Relaxed structures: Ca3Ag2Ga

The amount of La in Ca3Ag2Ga was varied, by putting it in place of one Ca atom (next to 8 Ag) in cells of 54, 24 and 12 atoms. In each cell the atoms and the lattice relaxed.

Ca3Ag2Ga (P4/mmm), relaxed in GAM (VASP):
{"group": "P4/mmm", "cell": {"a": 3.751, "c": 11.602}, "sites": [["Ag", "2h", 0.5, 0.5, 0.1719], ["Ca", "1a", 0, 0, 0], ["Ca", "2g", 0, 0, 0.3385], ["Ga", "1d", 0.5, 0.5, 0.5]]}

Ca3Ag2Ga (P4/mmm), relaxed in r2SCAN+SOC (our DFT code):
{"group": "P4/mmm", "cell": {"a": 3.616, "c": 11.358}, "sites": [["Ag", "2h", 0.5, 0.5, 0.168], ["Ca", "1a", 0, 0, 0], ["Ca", "2g", 0, 0, 0.3351], ["Ga", "1d", 0.5, 0.5, 0.5]]}

Ca3Ag2Ga (P4/mmm), relaxed in HSE06 (our DFT code):
{"group": "P4/mmm", "cell": {"a": 3.66, "c": 11.535}, "sites": [["Ag", "2h", 0.5, 0.5, 0.1689], ["Ca", "1a", 0, 0, 0], ["Ca", "2g", 0, 0, 0.3366], ["Ga", "1d", 0.5, 0.5, 0.5]]}

La substituting for Ca (next to 8 Ag) in Ca3Ag2Ga (P4/mmm), 3.7% La, relaxed in r2SCAN (our DFT code):
{"group": "P4/mmm", "cell": {"a": 10.896, "c": 11.327}, "sites": [["Ag", "2h", 0.5, 0.5, 0.1679], ["Ag", "8r", 0.167, 0.167, 0.1698], ["Ag", "8t", 0.1686, 0.5, 0.1702], ["Ca", "2g", 0, 0, 0.3369], ["Ca", "4j", 0.3328, 0.3328, 0], ["Ca", "4l", 0, 0.3364, 0], ["Ca", "8r", 0.3337, 0.3337, 0.3377], ["Ca", "8s", 0, 0.3336, 0.3359], ["Ga", "1d", 0.5, 0.5, 0.5], ["Ga", "4k", 0.1668, 0.1668, 0.5], ["Ga", "4o", 0.1656, 0.5, 0.5], ["La", "1a", 0, 0, 0]]}

La substituting for Ca (next to 8 Ag) in Ca3Ag2Ga (P4/mmm), 3.7% La, relaxed in PBEsol (our DFT code):
{"group": "P4/mmm", "cell": {"a": 10.784, "c": 11.162}, "sites": [["Ag", "2h", 0.5, 0.5, 0.1675], ["Ag", "8r", 0.1666, 0.1666, 0.1693], ["Ag", "8t", 0.1683, 0.5, 0.17], ["Ca", "2g", 0, 0, 0.3358], ["Ca", "4j", 0.3328, 0.3328, 0], ["Ca", "4l", 0, 0.3362, 0], ["Ca", "8r", 0.3337, 0.3337, 0.3361], ["Ca", "8s", 0, 0.3337, 0.335], ["Ga", "1d", 0.5, 0.5, 0.5], ["Ga", "4k", 0.167, 0.167, 0.5], ["Ga", "4o", 0.1662, 0.5, 0.5], ["La", "1a", 0, 0, 0]]}

La substituting for Ca (next to 8 Ag) in Ca3Ag2Ga (P4/mmm), 3.7% La, relaxed in GAM (VASP):
{"group": "P4/mmm", "cell": {"a": 11.293, "c": 11.561}, "sites": [["Ag", "2h", 0.5, 0.5, 0.1707], ["Ag", "8r", 0.1684, 0.1684, 0.1758], ["Ag", "8t", 0.1678, 0.5, 0.1737], ["Ca", "2g", 0, 0, 0.3404], ["Ca", "4j", 0.3322, 0.3322, 0], ["Ca", "4l", 0, 0.335, 0], ["Ca", "8r", 0.3343, 0.3343, 0.3404], ["Ca", "8s", 0, 0.3333, 0.3397], ["Ga", "1d", 0.5, 0.5, 0.5], ["Ga", "4k", 0.1677, 0.1677, 0.5], ["Ga", "4o", 0.1664, 0.5, 0.5], ["La", "1a", 0, 0, 0]]}

La substituting for Ca (next to 8 Ag) in Ca3Ag2Ga (P4/mmm), 3.7% La, relaxed in r2SCAN+SOC (our DFT code):
{"group": "P4/mmm", "cell": {"a": 10.893, "c": 11.324}, "sites": [["Ag", "2h", 0.5, 0.5, 0.1678], ["Ag", "8r", 0.1669, 0.1669, 0.1698], ["Ag", "8t", 0.1686, 0.5, 0.1701], ["Ca", "2g", 0, 0, 0.3369], ["Ca", "4j", 0.3328, 0.3328, 0], ["Ca", "4l", 0, 0.3364, 0], ["Ca", "8r", 0.3337, 0.3337, 0.3375], ["Ca", "8s", 0, 0.3336, 0.3358], ["Ga", "1d", 0.5, 0.5, 0.5], ["Ga", "4k", 0.1669, 0.1669, 0.5], ["Ga", "4o", 0.1656, 0.5, 0.5], ["La", "1a", 0, 0, 0]]}

La substituting for Ca (next to 8 Ag) in Ca3Ag2Ga (P4/mmm), 3.7% La, relaxed in HSE06 (our DFT code):
{"group": "P4/mmm", "cell": {"a": 11.044, "c": 11.46}, "sites": [["Ag", "2h", 0.5, 0.5, 0.1681], ["Ag", "8r", 0.1656, 0.1656, 0.1707], ["Ag", "8t", 0.1686, 0.5, 0.1712], ["Ca", "2g", 0, 0, 0.3382], ["Ca", "4j", 0.3324, 0.3324, 0], ["Ca", "4l", 0, 0.3355, 0], ["Ca", "8r", 0.3336, 0.3336, 0.3394], ["Ca", "8s", 0, 0.3333, 0.3374], ["Ga", "1d", 0.5, 0.5, 0.5], ["Ga", "4k", 0.1668, 0.1668, 0.5], ["Ga", "4o", 0.1655, 0.5, 0.5], ["La", "1a", 0, 0, 0]]}

La substituting for Ca (next to 8 Ag) in Ca3Ag2Ga (P4/mmm), 3.7% La, relaxed in LDA (CP2K):
{"group": "P4/mmm", "cell": {"a": 10.603, "c": 11.056}, "sites": [["Ag", "2h", 0.5, 0.5, 0.1683], ["Ag", "8r", 0.1681, 0.1681, 0.1687], ["Ag", "8t", 0.1692, 0.5, 0.1697], ["Ca", "2g", 0, 0, 0.3346], ["Ca", "4j", 0.3335, 0.3335, 0], ["Ca", "4l", 0, 0.3367, 0], ["Ca", "8r", 0.3338, 0.3338, 0.3359], ["Ca", "8s", 0, 0.3336, 0.3339], ["Ga", "1d", 0.5, 0.5, 0.5], ["Ga", "4k", 0.1666, 0.1666, 0.5], ["Ga", "4o", 0.1652, 0.5, 0.5], ["La", "1a", 0, 0, 0]]}

La substituting for Ca (next to 8 Ag) in Ca3Ag2Ga (P4/mmm), 8.33% La, relaxed in r2SCAN (our DFT code):
{"group": "I4/mmm", "cell": {"a": 7.299, "c": 22.556}, "sites": [["Ag", "16m", 0.2497, 0.2497, 0.4144], ["Ca", "2b", 0, 0, 0.5], ["Ca", "4c", 0, 0.5, 0], ["Ca", "4e", 0, 0, 0.1692], ["Ca", "4e", 0, 0, 0.3309], ["Ca", "8g", 0, 0.5, 0.1685], ["Ga", "8f", 0.25, 0.25, 0.25], ["La", "2a", 0, 0, 0]]}

La substituting for Ca (next to 8 Ag) in Ca3Ag2Ga (P4/mmm), 8.33% La, relaxed in PBEsol (our DFT code):
{"group": "I4/mmm", "cell": {"a": 7.235, "c": 22.157}, "sites": [["Ag", "16m", 0.2496, 0.2496, 0.0854], ["Ca", "2b", 0, 0, 0.5], ["Ca", "4c", 0, 0.5, 0], ["Ca", "4e", 0, 0, 0.1687], ["Ca", "4e", 0, 0, 0.3316], ["Ca", "8g", 0, 0.5, 0.1682], ["Ga", "8f", 0.25, 0.25, 0.25], ["La", "2a", 0, 0, 0]]}

La substituting for Ca (next to 8 Ag) in Ca3Ag2Ga (P4/mmm), 8.33% La, relaxed in GAM (VASP):
{"group": "I4/mmm", "cell": {"a": 7.585, "c": 22.953}, "sites": [["Ag", "16m", 0.2462, 0.2462, 0.4123], ["Ca", "2b", 0, 0, 0.5], ["Ca", "4c", 0, 0.5, 0], ["Ca", "4e", 0, 0, 0.1688], ["Ca", "4e", 0, 0, 0.3289], ["Ca", "8g", 0, 0.5, 0.1694], ["Ga", "8f", 0.25, 0.25, 0.25], ["La", "2a", 0, 0, 0]]}

La substituting for Ca (next to 8 Ag) in Ca3Ag2Ga (P4/mmm), 8.33% La, relaxed in r2SCAN+SOC (our DFT code):
{"group": "I4/mmm", "cell": {"a": 7.299, "c": 22.54}, "sites": [["Ag", "16m", 0.2498, 0.2498, 0.4144], ["Ca", "2b", 0, 0, 0.5], ["Ca", "4c", 0, 0.5, 0], ["Ca", "4e", 0, 0, 0.1692], ["Ca", "4e", 0, 0, 0.331], ["Ca", "8g", 0, 0.5, 0.1685], ["Ga", "8f", 0.25, 0.25, 0.25], ["La", "2a", 0, 0, 0]]}

La substituting for Ca (next to 8 Ag) in Ca3Ag2Ga (P4/mmm), 8.33% La, relaxed in HSE06 (our DFT code):
{"group": "I4/mmm", "cell": {"a": 7.387, "c": 22.863}, "sites": [["Ag", "16m", 0.248, 0.248, 0.0856], ["Ca", "2b", 0, 0, 0.5], ["Ca", "4c", 0, 0.5, 0], ["Ca", "4e", 0, 0, 0.1693], ["Ca", "4e", 0, 0, 0.3306], ["Ca", "8g", 0, 0.5, 0.1688], ["Ga", "8f", 0.25, 0.25, 0.25], ["La", "2a", 0, 0, 0]]}

La substituting for Ca (next to 8 Ag) in Ca3Ag2Ga (P4/mmm), 8.33% La, relaxed in LDA (CP2K):
{"group": "I4/mmm", "cell": {"a": 7.144, "c": 21.806}, "sites": [["Ag", "16m", 0.2487, 0.2487, 0.4144], ["Ca", "2b", 0, 0, 0.5], ["Ca", "4c", 0, 0.5, 0], ["Ca", "4e", 0, 0, 0.1686], ["Ca", "4e", 0, 0, 0.3312], ["Ca", "8g", 0, 0.5, 0.1682], ["Ga", "8f", 0.25, 0.25, 0.25], ["La", "2a", 0, 0, 0]]}

La substituting for Ca (next to 8 Ag) in Ca3Ag2Ga (P4/mmm), 16.7% La, relaxed in r2SCAN (our DFT code):
{"group": "I4/mmm", "cell": {"a": 5.184, "c": 22.487}, "sites": [["Ag", "8g", 0, 0.5, 0.0868], ["Ca", "2b", 0, 0, 0.5], ["Ca", "4e", 0, 0, 0.1701], ["Ca", "4e", 0, 0, 0.3326], ["Ga", "4d", 0, 0.5, 0.25], ["La", "2a", 0, 0, 0]]}

La substituting for Ca (next to 8 Ag) in Ca3Ag2Ga (P4/mmm), 16.7% La, relaxed in PBEsol (our DFT code):
{"group": "I4/mmm", "cell": {"a": 5.136, "c": 22.105}, "sites": [["Ag", "8g", 0, 0.5, 0.0863], ["Ca", "2b", 0, 0, 0.5], ["Ca", "4e", 0, 0, 0.1694], ["Ca", "4e", 0, 0, 0.3329], ["Ga", "4d", 0, 0.5, 0.25], ["La", "2a", 0, 0, 0]]}

La substituting for Ca (next to 8 Ag) in Ca3Ag2Ga (P4/mmm), 16.7% La, relaxed in LDA (Quantum ESPRESSO):
{"group": "I4/mmm", "cell": {"a": 5.049, "c": 21.718}, "sites": [["Ag", "8g", 0, 0.5, 0.0872], ["Ca", "2b", 0, 0, 0.5], ["Ca", "4e", 0, 0, 0.1695], ["Ca", "4e", 0, 0, 0.3328], ["Ga", "4d", 0, 0.5, 0.25], ["La", "2a", 0, 0, 0]]}

La substituting for Ca (next to 8 Ag) in Ca3Ag2Ga (P4/mmm), 16.7% La, relaxed in GAM (VASP):
{"group": "I4/mmm", "cell": {"a": 5.353, "c": 23.219}, "sites": [["Ag", "8g", 0, 0.5, 0.0896], ["Ca", "2b", 0, 0, 0.5], ["Ca", "4e", 0, 0, 0.1716], ["Ca", "4e", 0, 0, 0.3316], ["Ga", "4d", 0, 0.5, 0.25], ["La", "2a", 0, 0, 0]]}

La substituting for Ca (next to 8 Ag) in Ca3Ag2Ga (P4/mmm), 16.7% La, relaxed in r2SCAN+SOC (our DFT code):
{"group": "I4/mmm", "cell": {"a": 5.183, "c": 22.48}, "sites": [["Ag", "8g", 0, 0.5, 0.0867], ["Ca", "2b", 0, 0, 0.5], ["Ca", "4e", 0, 0, 0.17], ["Ca", "4e", 0, 0, 0.3326], ["Ga", "4d", 0, 0.5, 0.25], ["La", "2a", 0, 0, 0]]}

La substituting for Ca (next to 8 Ag) in Ca3Ag2Ga (P4/mmm), 16.7% La, relaxed in HSE06 (our DFT code):
{"group": "I4/mmm", "cell": {"a": 5.235, "c": 22.777}, "sites": [["Ag", "8g", 0, 0.5, 0.0866], ["Ca", "2b", 0, 0, 0.5], ["Ca", "4e", 0, 0, 0.1703], ["Ca", "4e", 0, 0, 0.3324], ["Ga", "4d", 0, 0.5, 0.25], ["La", "2a", 0, 0, 0]]}
